Relaxed structures: MoVS3Se

In MoVS3Se, one V atom in 4 was replaced by Fe or Bi. All runs used one cell of 24 atoms, in which the atoms and the lattice relaxed.

Fe substituting for V in MoVS3Se (P3m1), 1 in 4, spin-polarized, relaxed in PBE+D3(BJ) (VASP):
{"group": "P3m1", "cell": {"a": 6.316, "c": 11.927}, "sites": [["Fe", "1a", 0, 0, 0.2527], ["Mo", "1b", "1/3", "2/3", 0.7419], ["Mo", "3d", 0.3332, 0.1666, 0.7418], ["S", "1a", 0, 0, 0.6126], ["S", "1b", "1/3", "2/3", 0.1287], ["S", "1b", "1/3", "2/3", 0.3766], ["S", "3d", 0, 0.5, 0.6125], ["S", "3d", 0.3273, 0.1637, 0.1329], ["S", "3d", 0.3275, 0.1637, 0.3727], ["Se", "1a", 0, 0, 0.8871], ["Se", "3d", 0.5001, 0.0003, 0.8873], ["V", "3d", 0.0025, 0.5013, 0.253]]}

Bi substituting for V in MoVS3Se (P3m1), 1 in 4, spin-polarized, relaxed in PBE+D3(BJ) (VASP):
{"group": "P3m1", "cell": {"a": 6.54, "c": 11.923}, "sites": [["Bi", "1a", 0, 0, 0.2568], ["Mo", "1b", "1/3", "2/3", 0.7424], ["Mo", "3d", 0.3334, 0.1667, 0.7421], ["S", "1a", 0, 0, 0.6157], ["S", "1b", "1/3", "2/3", 0.1325], ["S", "1b", "1/3", "2/3", 0.3698], ["S", "3d", 0.001, 0.5005, 0.6164], ["S", "3d", 0.3701, 0.1851, 0.1214], ["S", "3d", 0.3767, 0.1884, 0.384], ["Se", "1a", 0, 0, 0.8845], ["Se", "3d", 0.0005, 0.5003, 0.8842], ["V", "3d", 0.5062, 0.0124, 0.2514]]}
